Trigonal BaCa2Si6 from first principles

BaCa2Si6 was modelled from BaSi2 (P-3m1) by replacing 66.7% of the Ba by Ca in an ordered pattern.

Structure relaxed by r2SCAN in the program VASP. Relaxed separately: PBEsol (VASP) and the machine-learned potential PET-OMAD-S.

Computing times, on virtual CPUs of a shared Intel Xeon server
Method | k-points | One run
r2SCAN (VASP) | 6×6×6 | 3.6 min on 2 CPUs
PBEsol (VASP) | 6×6×6 | 3.4 min on 1 CPU
LAK (VASP) | 6×6×6 | 9.9 min on 1 CPU
HSE06 (VASP) | 6×6×6 | 16 min on 16 CPUs
PET-OMAD-S | n/a | under 1 s on 1 CPU
One run is the wall time to compute the 9-atom cell from scratch, at fixed geometry with those k-points, plus any analysis of its bands, orbitals and charges, which differs between methods. HSE06 (VASP) takes its exact exchange from every second k-point along each axis.

The thermal expansion is from quasi-harmonic theory to first order, for the perfect crystal. Against 85 measured crystals, PBEsol's mean coefficient was typically 8% off in insulators and 12% in metals, mostly too low, and one time in ten a quarter off or more. The phonons were computed in supercells, with k-meshes of their own and a smearing of 0.3 eV. The heat capacity is that of harmonic phonons and any free electrons at the static lattice, with the work of expansion. Against 97 measured crystals, PBEsol's heat capacity was typically 1.5% off, and one time in ten 5% or more.

The crystal is trigonal, R-3 (No. 148, hexagonal axes), with a = 6.815 Å, c = 15.427 Å. Its sites are Si 18f (0.3269, 0.0084, 0.3067); Ca 6c (0, 0, 0.1632); Ba 3b (0, 0, 1/2).

Method | Formation energy (eV/atom) | Volume per atom (Å³) | Mean linear thermal expansion coefficient at 300 K (10⁻⁶/K) | Heat capacity at constant pressure at 300 K (J/(K·mol of atoms))
r2SCAN | −0.394 | 22.98 | n/a | n/a
PBEsol | −0.402 | 22.27 | 10.6 | 22.8
PET-OMAD-S | −0.401 | 22.17 | n/a | n/a

It has no band gap in r2SCAN, and the states at the Fermi level are mainly Si p and Ca d. It has none in HSE06 either.

At 0 K, PBEsol finds no imaginary vibration at the zone centre. Its r2SCAN energy of mixing from BaSi2 and CaSi2 in the P-3m1 structure is +18 meV/atom.